Relaxed structures: CTe2

Hydrostatic pressure was applied to CTe2. The atoms and the lattice relaxed at each pressure.

CTe2 (P42/mnm), at 2 GPa, relaxed in r2SCAN+D3(BJ) (VASP):
{"group": "P4_2/mnm", "cell": {"a": 6.54, "c": 4.315}, "sites": [["C", "2a", 0, 0, 0], ["Te", "4f", 0.2057, 0.2057, 0]]}

CTe2 (P42/mnm), at 2 GPa, relaxed in rev-vdW-DF2 (VASP):
{"group": "P4_2/mnm", "cell": {"a": 6.451, "c": 4.26}, "sites": [["C", "2a", 0, 0, 0], ["Te", "4f", 0.2111, 0.2111, 0]]}

CTe2 (P42/mnm), at 4 GPa, relaxed in r2SCAN+D3(BJ) (VASP):
{"group": "P4_2/mnm", "cell": {"a": 6.357, "c": 4.155}, "sites": [["C", "2a", 0, 0, 0], ["Te", "4f", 0.2116, 0.2116, 0]]}

CTe2 (P42/mnm), at 4 GPa, relaxed in rev-vdW-DF2 (VASP):
{"group": "P4_2/mnm", "cell": {"a": 6.281, "c": 4.091}, "sites": [["C", "2a", 0, 0, 0], ["Te", "4f", 0.2171, 0.2171, 0]]}

CTe2 (P42/mnm), at 8 GPa, relaxed in r2SCAN+D3(BJ) (VASP):
{"group": "P4_2/mnm", "cell": {"a": 6.416, "c": 3.335}, "sites": [["C", "2a", 0, 0, 0], ["Te", "4f", 0.2119, 0.2119, 0]]}

CTe2 (P42/mnm), at 8 GPa, relaxed in rev-vdW-DF2 (VASP):
{"group": "P4_2/mnm", "cell": {"a": 6.235, "c": 3.337}, "sites": [["C", "2a", 0, 0, 0], ["Te", "4f", 0.2245, 0.2245, 0]]}
